Relaxed structures: TaAl3

The amount of Mn in TaAl3 was varied, by putting it in place of one Ta atom in cells of 36 and 20 atoms. In each cell the atoms and the lattice relaxed.

TaAl3 (I4/mmm), relaxed in r2SCAN-L (VASP):
{"group": "I4/mmm", "cell": {"a": 3.828, "c": 8.491}, "sites": [["Al", "2b", 0, 0, 0.5], ["Al", "4d", 0, 0.5, 0.25], ["Ta", "2a", 0, 0, 0]]}

Mn substituting for Ta in TaAl3 (I4/mmm), 11.1% Mn, spin-polarized, relaxed in r2SCAN (our DFT code):
{"group": "I4/mmm", "cell": {"a": 11.504, "c": 8.46}, "sites": [["Al", "2b", 0, 0, 0.5], ["Al", "4d", 0, 0.5, 0.25], ["Al", "8h", 0.1634, 0.1634, 0], ["Al", "8j", 0, 0.3328, 0.5], ["Al", "16k", 0.1667, 0.3333, 0.25], ["Al", "16n", 0, 0.1665, 0.2478], ["Mn", "2a", 0, 0, 0], ["Ta", "8h", 0.1661, 0.1661, 0.5], ["Ta", "8i", 0, 0.3346, 0]]}

Mn substituting for Ta in TaAl3 (I4/mmm), 11.1% Mn, spin-polarized, relaxed in PBEsol (our DFT code):
{"group": "I4/mmm", "cell": {"a": 11.473, "c": 8.445}, "sites": [["Al", "2b", 0, 0, 0.5], ["Al", "4d", 0, 0.5, 0.25], ["Al", "8h", 0.1623, 0.1623, 0], ["Al", "8j", 0, 0.3328, 0.5], ["Al", "16k", 0.1667, 0.3333, 0.25], ["Al", "16n", 0, 0.1663, 0.2474], ["Mn", "2a", 0, 0, 0], ["Ta", "8h", 0.1662, 0.1662, 0.5], ["Ta", "8i", 0, 0.3345, 0]]}

Mn substituting for Ta in TaAl3 (I4/mmm), 11.1% Mn, spin-polarized, relaxed in r2SCAN+rVV10 (our DFT code):
{"group": "I4/mmm", "cell": {"a": 11.485, "c": 8.446}, "sites": [["Al", "2b", 0, 0, 0.5], ["Al", "4d", 0, 0.5, 0.25], ["Al", "8h", 0.1633, 0.1633, 0], ["Al", "8j", 0, 0.3328, 0.5], ["Al", "16k", 0.1667, 0.3333, 0.25], ["Al", "16n", 0, 0.1665, 0.2477], ["Mn", "2a", 0, 0, 0], ["Ta", "8h", 0.1661, 0.1661, 0.5], ["Ta", "8i", 0, 0.3346, 0]]}

Mn substituting for Ta in TaAl3 (I4/mmm), 11.1% Mn, spin-polarized, relaxed in HSE06 (our DFT code):
{"group": "I4/mmm", "cell": {"a": 11.52, "c": 8.498}, "sites": [["Al", "2b", 0, 0, 0.5], ["Al", "4d", 0, 0.5, 0.25], ["Al", "8h", 0.1649, 0.1649, 0], ["Al", "8j", 0, 0.3329, 0.5], ["Al", "16k", 0.1667, 0.3333, 0.25], ["Al", "16n", 0, 0.1671, 0.2488], ["Mn", "2a", 0, 0, 0], ["Ta", "8h", 0.1659, 0.1659, 0.5], ["Ta", "8i", 0, 0.3343, 0]]}

Mn substituting for Ta in TaAl3 (I4/mmm), 11.1% Mn, spin-polarized, relaxed in HSEsol (our DFT code):
{"group": "I4/mmm", "cell": {"a": 11.454, "c": 8.454}, "sites": [["Al", "2b", 0, 0, 0.5], ["Al", "4d", 0, 0.5, 0.25], ["Al", "8h", 0.1645, 0.1645, 0], ["Al", "8j", 0, 0.3329, 0.5], ["Al", "16k", 0.1667, 0.3333, 0.25], ["Al", "16n", 0, 0.167, 0.2487], ["Mn", "2a", 0, 0, 0], ["Ta", "8h", 0.166, 0.166, 0.5], ["Ta", "8i", 0, 0.3344, 0]]}

Mn substituting for Ta in TaAl3 (I4/mmm), 20% Mn, spin-polarized, relaxed in r2SCAN (our DFT code):
{"group": "I4/m", "cell": {"a": 8.572, "c": 8.414}, "sites": [["Al", "2b", 0, 0, 0.5], ["Al", "4d", 0, 0.5, 0.25], ["Al", "8h", 0.0966, 0.7067, 0], ["Al", "16i", 0.1001, 0.1997, 0.2482], ["Mn", "2a", 0, 0, 0], ["Ta", "8h", 0.0977, 0.7028, 0.5]]}

Mn substituting for Ta in TaAl3 (I4/mmm), 20% Mn, spin-polarized, relaxed in PBEsol (our DFT code):
{"group": "I4/m", "cell": {"a": 8.542, "c": 8.398}, "sites": [["Al", "2b", 0, 0, 0.5], ["Al", "4d", 0, 0.5, 0.25], ["Al", "8h", 0.0963, 0.7086, 0], ["Al", "16i", 0.1001, 0.1992, 0.2479], ["Mn", "2a", 0, 0, 0], ["Ta", "8h", 0.0972, 0.7027, 0.5]]}

Mn substituting for Ta in TaAl3 (I4/mmm), 20% Mn, spin-polarized, relaxed in r2SCAN+rVV10 (our DFT code):
{"group": "I4/m", "cell": {"a": 8.558, "c": 8.399}, "sites": [["Al", "2b", 0, 0, 0.5], ["Al", "4d", 0, 0.5, 0.25], ["Al", "8h", 0.0966, 0.7068, 0], ["Al", "16i", 0.1001, 0.1997, 0.2482], ["Mn", "2a", 0, 0, 0], ["Ta", "8h", 0.0977, 0.7028, 0.5]]}

Mn substituting for Ta in TaAl3 (I4/mmm), 20% Mn, spin-polarized, relaxed in HSE06 (our DFT code):
{"group": "I4/m", "cell": {"a": 8.598, "c": 8.457}, "sites": [["Al", "2b", 0, 0, 0.5], ["Al", "4d", 0, 0.5, 0.25], ["Al", "8h", 0.0971, 0.704, 0], ["Al", "16i", 0.1, 0.2006, 0.249], ["Mn", "2a", 0, 0, 0], ["Ta", "8h", 0.0992, 0.7028, 0.5]]}

Mn substituting for Ta in TaAl3 (I4/mmm), 20% Mn, spin-polarized, relaxed in HSEsol (our DFT code):
{"group": "I4/m", "cell": {"a": 8.547, "c": 8.412}, "sites": [["Al", "2b", 0, 0, 0.5], ["Al", "4d", 0, 0.5, 0.25], ["Al", "8h", 0.097, 0.7046, 0], ["Al", "16i", 0.1001, 0.2004, 0.249], ["Mn", "2a", 0, 0, 0], ["Ta", "8h", 0.0989, 0.7028, 0.5]]}
